Crystal record: Sn4C3Ge (Pmm2)

This crystal was derived from Si4C3Ge (Pmm2; itself made from C by substitution) by replacing Si by Sn.

How was it computed?
rev-vdW-DF2: plane-wave DFT (Quantum ESPRESSO), gave the structure

Computing times, on virtual CPUs of a shared server
Method | k-points | One run
rev-vdW-DF2 (Quantum ESPRESSO) | 11×11×3 | 6.3 min on 8 CPUs
SCAN (GPAW) | 11×11×3 | not given
One run is the wall time to compute the 8-atom cell from scratch, at fixed geometry with those k-points, plus any analysis of its bands, orbitals and charges, which differs between methods.

An atom moved by 0.9 Å as the cell relaxed, so its bonds may not be those that it was built with. A machine-learned potential finds that this structure, once disturbed, distorts and gains at least 177 meV per atom. The density of states is a broadened average over interpolated bands, and can be 20% or more from the value at the Fermi level itself. The formation energy's elemental references include diamond-cubic C.

What does the calculation predict?
Property | rev-vdW-DF2
Formation energy (eV/atom) | 0.840
Volume per atom (Å³) | 19.13
Density of states at E_F (states/eV per atom) | 0.22

It has no band gap in rev-vdW-DF2, and the states at the Fermi level are mainly Sn p and C p.

What is known of its stability?
At 0 K, local-orbital LDA in the program CP2K finds it unstable, with imaginary vibration at the zone centre (down to 42i cm⁻¹). In rev-vdW-DF2 it is unstable against its elements.

Where are the atoms?
The crystal is orthorhombic (Pmm2). Its primitive cell in extended XYZ format, in Å:
8
Lattice="3.032 0 0 0 3.4977 0 0 0 14.432" pbc="T T T"
C 0 0 0.66
C 1.516 1.749 3.527
C 0 1.749 4.304
Sn 1.516 0 2.132
Sn 0 0 5.825
Sn 1.516 0 8.876
Sn 0 1.749 13.796
Ge 1.516 1.749 11.392